Relaxed structures: TiMoAl6

In TiMoAl6, one Al atom in 24 (next to 8 Al and 4 Ti) was replaced by Si, Ge or Hg. All runs used one cell of 32 atoms, in which the atoms and the lattice relaxed.

Si substituting for Al (next to 8 Al and 4 Ti) in TiMoAl6 (P4/mmm), 1 in 24, relaxed in r2SCAN (VASP):
{"group": "I4/mmm", "cell": {"a": 7.562, "c": 16.832}, "sites": [["Al", "2b", 0, 0, 0.5], ["Al", "4c", 0, 0.5, 0], ["Al", "8f", 0.25, 0.25, 0.25], ["Al", "16n", 0, 0.2496, 0.1247], ["Al", "16n", 0, 0.2505, 0.3766], ["Mo", "4d", 0, 0.5, 0.25], ["Mo", "4e", 0, 0, 0.2506], ["Si", "2a", 0, 0, 0], ["Ti", "8h", 0.2448, 0.2448, 0]]}

Si substituting for Al (next to 8 Al and 4 Ti) in TiMoAl6 (P4/mmm), 1 in 24, relaxed in PBEsol (VASP):
{"group": "I4/mmm", "cell": {"a": 7.549, "c": 16.846}, "sites": [["Al", "2b", 0, 0, 0.5], ["Al", "4c", 0, 0.5, 0], ["Al", "8f", 0.25, 0.25, 0.25], ["Al", "16n", 0, 0.2495, 0.1249], ["Al", "16n", 0, 0.2506, 0.3763], ["Mo", "4d", 0, 0.5, 0.25], ["Mo", "4e", 0, 0, 0.2507], ["Si", "2a", 0, 0, 0], ["Ti", "8h", 0.2445, 0.2445, 0]]}

Ge substituting for Al (next to 8 Al and 4 Ti) in TiMoAl6 (P4/mmm), 1 in 24, relaxed in r2SCAN (VASP):
{"group": "I4/mmm", "cell": {"a": 7.575, "c": 16.863}, "sites": [["Al", "2b", 0, 0, 0.5], ["Al", "4c", 0, 0.5, 0], ["Al", "8f", 0.25, 0.25, 0.25], ["Al", "16n", 0, 0.2499, 0.3765], ["Al", "16n", 0, 0.2511, 0.1256], ["Ge", "2a", 0, 0, 0], ["Mo", "4d", 0, 0.5, 0.25], ["Mo", "4e", 0, 0, 0.2505], ["Ti", "8h", 0.2464, 0.2464, 0]]}

Ge substituting for Al (next to 8 Al and 4 Ti) in TiMoAl6 (P4/mmm), 1 in 24, relaxed in PBEsol (VASP):
{"group": "I4/mmm", "cell": {"a": 7.562, "c": 16.877}, "sites": [["Al", "2b", 0, 0, 0.5], ["Al", "4c", 0, 0.5, 0], ["Al", "8f", 0.25, 0.25, 0.25], ["Al", "16n", 0, 0.25, 0.3763], ["Al", "16n", 0, 0.2508, 0.1257], ["Ge", "2a", 0, 0, 0], ["Mo", "4d", 0, 0.5, 0.25], ["Mo", "4e", 0, 0, 0.2505], ["Ti", "8h", 0.2461, 0.2461, 0]]}

Hg substituting for Al (next to 8 Al and 4 Ti) in TiMoAl6 (P4/mmm), 1 in 24, relaxed in r2SCAN (VASP):
{"group": "I4/mmm", "cell": {"a": 7.619, "c": 16.919}, "sites": [["Al", "2b", 0, 0, 0.5], ["Al", "4c", 0, 0.5, 0], ["Al", "8f", 0.25, 0.25, 0.25], ["Al", "16n", 0, 0.2492, 0.3753], ["Al", "16n", 0, 0.2528, 0.1256], ["Hg", "2a", 0, 0, 0], ["Mo", "4d", 0, 0.5, 0.25], ["Mo", "4e", 0, 0, 0.2491], ["Ti", "8h", 0.244, 0.244, 0.5]]}

Hg substituting for Al (next to 8 Al and 4 Ti) in TiMoAl6 (P4/mmm), 1 in 24, relaxed in PBEsol (VASP):
{"group": "I4/mmm", "cell": {"a": 7.607, "c": 16.912}, "sites": [["Al", "2b", 0, 0, 0.5], ["Al", "4c", 0, 0.5, 0], ["Al", "8f", 0.25, 0.25, 0.25], ["Al", "16n", 0, 0.2493, 0.3752], ["Al", "16n", 0, 0.2524, 0.1255], ["Hg", "2a", 0, 0, 0], ["Mo", "4d", 0, 0.5, 0.25], ["Mo", "4e", 0, 0, 0.249], ["Ti", "8h", 0.244, 0.244, 0.5]]}
